Relaxed structures: WO3

The amount of Er in WO3 was varied, by putting it in place of one W atom in cells of 32 and 16 atoms. In each cell the atoms and the lattice relaxed.

WO3 (P4/ncc), relaxed in MS0 (VASP):
{"group": "P4/ncc", "origin": 2, "cell": {"a": 5.277, "c": 7.89}, "sites": [["O", "4c", 0.25, 0.25, 0.4948], ["O", "8f", 0.0367, 0.5367, 0.75], ["W", "4c", 0.25, 0.25, 0.2177]]}

WO3 (P4/ncc), relaxed in PBE0 (our DFT code):
{"group": "P4/ncc", "origin": 2, "cell": {"a": 5.251, "c": 7.963}, "sites": [["O", "4c", 0.25, 0.25, 0.4972], ["O", "8f", 0.0267, 0.5267, 0.75], ["W", "4c", 0.25, 0.25, 0.2139]]}

Er substituting for W in WO3 (P4/ncc), 12.5% Er, spin-polarized, relaxed in PBEsol (our DFT code):
{"group": "I4", "cell": {"a": 7.577, "c": 15.883}, "sites": [["Er", "2a", 0, 0, 0.8844], ["O", "2a", 0, 0, 0.0165], ["O", "2a", 0, 0, 0.2527], ["O", "2a", 0, 0, 0.4972], ["O", "2a", 0, 0, 0.744], ["O", "4b", 0, 0.5, 0.2458], ["O", "4b", 0, 0.5, 0.4997], ["O", "8c", 0.0014, 0.7502, 0.6211], ["O", "8c", 0.0014, 0.749, 0.1276], ["O", "8c", 0.0361, 0.2482, 0.3709], ["O", "8c", 0.0452, 0.2695, 0.8853], ["W", "2a", 0, 0, 0.1399], ["W", "2a", 0, 0, 0.3856], ["W", "2a", 0, 0, 0.6338], ["W", "4b", 0, 0.5, 0.1099], ["W", "4b", 0, 0.5, 0.3576]]}

Er substituting for W in WO3 (P4/ncc), 25% Er, spin-polarized, relaxed in PBEsol (our DFT code):
16
Lattice="5.3945 0 0 0 5.3945 0 0 0 8.0389" pbc="T T T"
W 0 2.697 1.694
Er 2.697 0 2.137
O 4.489 1.105 2.067
O 1.592 1.792 2.067
O 3.802 3.602 2.067
O 0.905 4.289 2.067
O 0 2.697 4.042
O 2.697 0 4.219
W 0 2.697 5.79
O 1.339 1.349 6.022
O 4.046 1.358 6.022
O 1.349 4.036 6.022
O 4.055 4.046 6.022
W 2.697 0 6.19
O 2.697 0 7.972
O 0 2.697 7.951

Er substituting for W in WO3 (P4/ncc), 25% Er, spin-polarized, relaxed in r2SCAN (our DFT code):
16
Lattice="5.3874 0 0 0 5.3874 0 0 0 8.1615" pbc="T T T"
W 0 2.694 1.669
Er 2.694 0 2.143
O 4.47 1.127 2.099
O 1.566 1.776 2.099
O 3.821 3.611 2.099
O 0.918 4.26 2.099
O 0 2.694 4.145
O 2.694 0 4.299
W 0 2.694 5.867
O 1.343 1.344 6.114
O 4.037 1.35 6.114
O 1.35 4.037 6.114
O 4.044 4.044 6.114
W 2.694 0 6.324
O 2.694 0 8.091
O 0 2.694 8.065
